Relaxed structures: GaAl2N3

In GaAl2N3, every Ga atom was replaced by Sc or In. Each began in the structure of GaAl2N3, and the atoms and the lattice relaxed within its symmetry.

GaAl2N3 (I-4m2), relaxed in PBE (VASP):
{"group": "I-4m2", "cell": {"a": 3.15, "c": 13.317}, "sites": [["Al", "4e", 0, 0, 0.3314], ["Ga", "2a", 0, 0, 0], ["N", "2d", 0, 0.5, 0.75], ["N", "4f", 0, 0.5, 0.0882]]}

ScAl2N3 (I-4m2), relaxed in PBE (VASP):
{"group": "I-4m2", "cell": {"a": 3.222, "c": 13.771}, "sites": [["Al", "4e", 0, 0, 0.327], ["N", "2d", 0, 0.5, 0.75], ["N", "4f", 0, 0.5, 0.0957], ["Sc", "2a", 0, 0, 0]]}

InAl2N3 (I-4m2), relaxed in PBE (VASP):
{"group": "I-4m2", "cell": {"a": 3.256, "c": 13.874}, "sites": [["Al", "4e", 0, 0, 0.3251], ["In", "2a", 0, 0, 0], ["N", "2d", 0, 0.5, 0.75], ["N", "4f", 0, 0.5, 0.1016]]}

InAl2N3 (I-4m2), held on the lattice of GaAl2N3, relaxed in PBE (VASP):
{"group": "I-4m2", "cell": {"a": 3.15, "c": 13.317}, "sites": [["Al", "4e", 0, 0, 0.3246], ["In", "2a", 0, 0, 0], ["N", "2d", 0, 0.5, 0.75], ["N", "4f", 0, 0.5, 0.1023]]}
